Computed properties of La4Pt4MgIn (P4/m)

This crystal was built from Y2Pt2In (P4/mbm) by replacing Y by La, then replacing 50% of the In by Mg in an ordered pattern.

The geometry is from r2SCAN (VASP, 450 eV cutoff) under symmetry constraints. Single-point runs followed with the hybrid HSE06 (our DFT code). Values from PBEsol (VASP) and the machine-learned potential PET-OMAD-S follow a separate relaxation.

Computing times, on virtual CPUs of a shared AMD EPYC server
Method | k-points | One run
r2SCAN (VASP) | 4×4×8 | not given
PBEsol (VASP) | 4×4×8 | not given
SCAN (VASP) | 4×4×8 | not given
r2SCAN-L (VASP) | 4×4×8 | not given
HSE06 (our DFT code) | 4×4×8 | 2.8 min on 6 CPUs
HSE03 (our DFT code) | 4×4×8 | 1.9 min on 6 CPUs
PET-OMAD-S | n/a | under 1 s on 1 CPU
One run is the wall time to compute the 10-atom cell from scratch, at fixed geometry with those k-points, plus any analysis of its bands, orbitals and charges, which differs between methods.

Optical values are for the mean permittivity over polarisations, from direct transitions, broadened by 0.1 eV or more, and lack excitons, local fields and phonons. They have a k-mesh of their own (6×6×12), which can leave them a few per cent off. Free electrons have Gaussian fillings of 0.2 eV here, and an assumed damping of 0.1 eV. In tests on known metals, the reflectance of orange or red light was typically 5 points off, but up to 30 in coloured ones such as copper and gold. In tests on known crystals, the index and extinction at 193 nm were typically 0.1 off, and at times 0.6. HSE06 tends to make a metal's bands too wide and its moments too large, so a GGA is often nearer to measurement. The density of states is a broadened average over interpolated bands, and can be 20% or more from the value at the Fermi level itself.

Tetragonal, P4/m (No. 83), with a = 7.931 Å, c = 3.949 Å
La 4j (0.338, 0.177, 0)
Mg 1b (0, 0, 1/2)
In 1d (1/2, 1/2, 1/2)
Pt 4k (0.124, 0.356, 1/2)

Property | Method and value
Formation energy (eV/atom) | r2SCAN gives −1.128, PBEsol gives −0.982, PET-OMAD-S gives −1.032
Volume per atom (Å³) | r2SCAN gives 24.84, PBEsol gives 23.92, PET-OMAD-S gives 24.12
Reflectance at 589 nm (%) | r2SCAN gives 46.6, PBEsol gives 47.8
Refractive index at 589 nm | r2SCAN gives 2.32, PBEsol gives 2.52
Extinction coefficient at 193 nm | r2SCAN gives 2.15, PBEsol gives 2.14
Bulk modulus (GPa) | PET-OMAD-S gives 79
Density of states within 0.4 eV of E_F (states/eV per atom) | r2SCAN gives 0.63, HSE06 gives 0.54, PBEsol gives 0.66

It has no band gap in r2SCAN, and the states at the Fermi level are mainly La d, Pt p and Pt d. It has none in HSE06 or HSE03 either. PBEsol in the program GPAW has no result, as it didn't converge within the allowed steps.

At 0 K, LDA in our DFT code finds no imaginary vibration at the zone centre.